Relaxed structures: Ti3Nb

The crystal structure of Ti3Nb was changed from Pm-3m to I4/mmm or Amm2. The composition was held, and the atoms and the lattice relaxed within each structure's symmetry.

Ti3Nb (Pm-3m), unstable to distortion according to a learned potential, relaxed in PBE (Quantum ESPRESSO):
{"group": "Pm-3m", "cell": {"a": 4.129}, "sites": [["Nb", "1a", 0, 0, 0], ["Ti", "3c", 0, 0.5, 0.5]]}

Ti3Nb (I4/mmm), relaxed in PBE (Quantum ESPRESSO):
{"group": "I4/mmm", "cell": {"a": 3.982, "c": 8.843}, "sites": [["Nb", "2a", 0, 0, 0], ["Ti", "2b", 0, 0, 0.5], ["Ti", "4d", 0, 0.5, 0.25]]}

Ti3Nb (Amm2), relaxed in PBE (Quantum ESPRESSO):
{"group": "Amm2", "cell": {"a": 9.439, "b": 2.984, "c": 4.988}, "sites": [["Nb", "2b", 0.5, 0, 0.2738], ["Ti", "2a", 0, 0, 0.1437], ["Ti", "4c", 0.2473, 0, 0.7913]]}
